Relaxed structures: Mo4S6SeTe

Hydrostatic pressure was applied to Mo4S6SeTe. The atoms and the lattice relaxed at each pressure.

Mo4S6SeTe (Pm), at 2 GPa, relaxed in PBE+D3(BJ) (VASP):
{"group": "Pm", "cell": {"a": 5.509, "b": 3.185, "c": 12.133, "beta": 90.02}, "sites": [["Mo", "1a", 0.3331, 0, 0.7443], ["Mo", "1a", 0.6637, 0, 0.2648], ["Mo", "1b", 0.1695, 0.5, 0.2638], ["Mo", "1b", 0.8337, 0.5, 0.7448], ["S", "1a", 0.332, 0, 0.391], ["S", "1a", 0.6654, 0, 0.8718], ["S", "1a", 0.6672, 0, 0.6167], ["S", "1b", 0.1663, 0.5, 0.6166], ["S", "1b", 0.1684, 0.5, 0.8724], ["S", "1b", 0.8343, 0.5, 0.389], ["Se", "1a", 0.3334, 0, 0.1213], ["Te", "1b", 0.833, 0.5, 0.1034]]}

Mo4S6SeTe (Pm), at 4 GPa, relaxed in PBE+D3(BJ) (VASP):
{"group": "Pm", "cell": {"a": 5.478, "b": 3.168, "c": 11.951, "beta": 90.02}, "sites": [["Mo", "1a", 0.333, 0, 0.7443], ["Mo", "1a", 0.6636, 0, 0.265], ["Mo", "1b", 0.1696, 0.5, 0.2639], ["Mo", "1b", 0.8337, 0.5, 0.7449], ["S", "1a", 0.332, 0, 0.3931], ["S", "1a", 0.6651, 0, 0.8739], ["S", "1a", 0.6672, 0, 0.6147], ["S", "1b", 0.1663, 0.5, 0.6145], ["S", "1b", 0.1687, 0.5, 0.8746], ["S", "1b", 0.8344, 0.5, 0.3912], ["Se", "1a", 0.3335, 0, 0.1189], ["Te", "1b", 0.8329, 0.5, 0.1012]]}

Mo4S6SeTe (Pm), at 8 GPa, relaxed in PBE+D3(BJ) (VASP):
{"group": "Pm", "cell": {"a": 5.422, "b": 3.136, "c": 11.704, "beta": 90.01}, "sites": [["Mo", "1a", 0.333, 0, 0.7442], ["Mo", "1a", 0.6635, 0, 0.2652], ["Mo", "1b", 0.1697, 0.5, 0.264], ["Mo", "1b", 0.8338, 0.5, 0.7448], ["S", "1a", 0.3317, 0, 0.3962], ["S", "1a", 0.6647, 0, 0.8767], ["S", "1a", 0.6673, 0, 0.6117], ["S", "1b", 0.1663, 0.5, 0.6115], ["S", "1b", 0.1691, 0.5, 0.8777], ["S", "1b", 0.8346, 0.5, 0.3944], ["Se", "1a", 0.3335, 0, 0.1152], ["Te", "1b", 0.8328, 0.5, 0.0983]]}
